Relaxed structures: VMo

Films of VMo were cut with (001), (110), (111) or (311) faces. Each has the bulk's composition, and bare surfaces. The in-plane lattice was held at the bulk's, and all atoms relaxed.

The (001) surface of VMo (Fd-3m), 10.6 Å film, spin-polarized, relaxed in r2SCAN:
14
Lattice="4.3331 0 0 0 4.3331 0 0 0 22.1282" pbc="T T F"
V 0 2.167 6.501
Mo 2.167 0 6.597
V 0 0 7.973
Mo 2.167 2.167 7.991
V 2.167 0 9.519
Mo 0 2.167 9.544
Mo 0 0 11.064
V 2.167 2.167 11.064
Mo 2.167 0 12.584
V 0 2.167 12.609
Mo 2.167 2.167 14.138
V 0 0 14.155
Mo 0 2.167 15.531
V 2.167 0 15.627

The (001) surface of VMo (Fd-3m), 10.6 Å film, spin-polarized, relaxed in PBEsol:
14
Lattice="4.3031 0 0 0 4.3031 0 0 0 22.1282" pbc="T T F"
Mo 2.152 0 6.644
V 0 2.152 6.597
V 0 0 7.983
Mo 2.152 2.152 8.012
V 2.152 0 9.548
Mo 0 2.152 9.558
Mo 0 0 11.064
V 2.152 2.152 11.064
Mo 2.152 0 12.57
V 0 2.152 12.58
V 0 0 14.145
Mo 2.152 2.152 14.117
V 2.152 0 15.531
Mo 0 2.152 15.484

The (110) surface of VMo (Fd-3m), 10.8 Å film, relaxed in r2SCAN:
20
Lattice="4.3331 0 0 0 6.1279 0 0 0 21.6062" pbc="T T F"
V 0 1.534 6.53
Mo 2.167 3.061 6.538
Mo 0 4.599 6.538
V 2.167 6.126 6.53
Mo 0 0.001 8.636
Mo 2.167 1.531 8.636
V 0 3.068 8.618
V 2.167 4.592 8.618
V 2.167 0 10.803
V 0 1.532 10.803
Mo 2.167 3.066 10.803
Mo 0 4.594 10.803
Mo 0 0.001 12.97
Mo 2.167 1.531 12.97
V 0 3.068 12.988
V 2.167 4.592 12.988
V 0 1.534 15.076
Mo 2.167 3.061 15.068
Mo 0 4.599 15.068
V 2.167 6.126 15.076

The (110) surface of VMo (Fd-3m), 10.8 Å film, relaxed in PBEsol:
20
Lattice="4.3031 0 0 0 6.0855 0 0 0 21.6062" pbc="T T F"
V 0 1.523 6.563
Mo 2.152 3.041 6.566
Mo 0 4.566 6.566
V 2.152 6.084 6.563
V 0 3.046 8.633
V 2.152 4.561 8.633
Mo 0 0.002 8.653
Mo 2.152 1.519 8.653
V 0 1.523 10.803
Mo 2.152 3.045 10.803
Mo 0 4.562 10.803
V 2.152 6.084 10.803
Mo 0 0.002 12.954
Mo 2.152 1.519 12.954
V 0 3.046 12.973
V 2.152 4.561 12.973
V 0 1.523 15.044
Mo 2.152 3.041 15.041
Mo 0 4.566 15.041
V 2.152 6.084 15.044

The (111) surface of VMo (Fd-3m), 10.5 Å film, relaxed in r2SCAN:
12
Lattice="4.3331 0 0 -2.1665 3.7526 0 0 0 22.662" pbc="T T F"
Mo 0 2.502 6.718
V 2.167 1.251 7.429
V 0 0 8.148
Mo 0 2.502 9.132
Mo 2.167 1.251 10.008
V 0 0 10.873
V 0 2.502 11.789
Mo 2.167 1.251 12.654
Mo 0 0 13.53
V 0 2.502 14.514
V 2.167 1.251 15.233
Mo 0 0 15.944

The (111) surface of VMo (Fd-3m), 10.5 Å film, relaxed in PBEsol:
12
Lattice="4.3031 0 0 -2.1515 3.7266 0 0 0 22.662" pbc="T T F"
Mo 0 2.484 6.747
V 2.152 1.242 7.452
V 0 0 8.171
Mo 0 2.484 9.153
Mo 2.152 1.242 10.014
V 0 0 10.876
V 0 2.484 11.786
Mo 2.152 1.242 12.648
Mo 0 0 13.509
V 0 2.484 14.491
V 2.152 1.242 15.21
Mo 0 0 15.915

The (311) surface of VMo (Fd-3m), 11.0 Å film, relaxed in r2SCAN:
24
Lattice="4.3331 0 0 -2.1665 7.1856 0 0 0 23.5503" pbc="T T F"
V 0 6.502 6.681
Mo 0 4.075 7.006
Mo 0 1.442 7.498
V 2.167 5.875 7.873
V 2.167 3.325 8.272
Mo 2.167 0.671 8.743
Mo 0 5.227 9.254
V 0 2.626 9.661
V 0 0.029 10.152
Mo 2.167 4.572 10.634
Mo 2.167 1.971 11.09
V 0 6.542 11.549
V 0 3.91 12.001
Mo 0 1.295 12.461
Mo 2.167 5.88 12.916
V 2.167 3.237 13.399
V 2.167 0.64 13.89
Mo 0 5.225 14.296
Mo 0 2.595 14.807
V 2.167 7.127 15.278
V 2.167 4.577 15.677
Mo 2.167 1.825 16.053
Mo 0 6.377 16.545
V 0 3.95 16.869

The (311) surface of VMo (Fd-3m), 11.0 Å film, relaxed in PBEsol:
24
Lattice="4.3031 0 0 -2.1515 7.1359 0 0 0 23.5503" pbc="T T F"
V 0 6.457 6.715
Mo 0 4.04 7.042
Mo 0 1.42 7.517
V 2.152 5.833 7.898
V 2.152 3.297 8.295
Mo 2.152 0.663 8.769
Mo 0 5.191 9.274
V 0 2.609 9.678
V 0 0.027 10.16
Mo 2.152 4.538 10.641
Mo 2.152 1.955 11.09
V 0 6.496 11.552
V 0 3.884 11.998
Mo 0 1.289 12.46
Mo 2.152 5.841 12.909
V 2.152 3.216 13.39
V 2.152 0.635 13.872
Mo 0 5.188 14.276
Mo 0 2.581 14.781
V 2.152 7.083 15.255
V 2.152 4.546 15.653
Mo 2.152 1.824 16.033
Mo 0 6.34 16.508
V 0 3.923 16.835
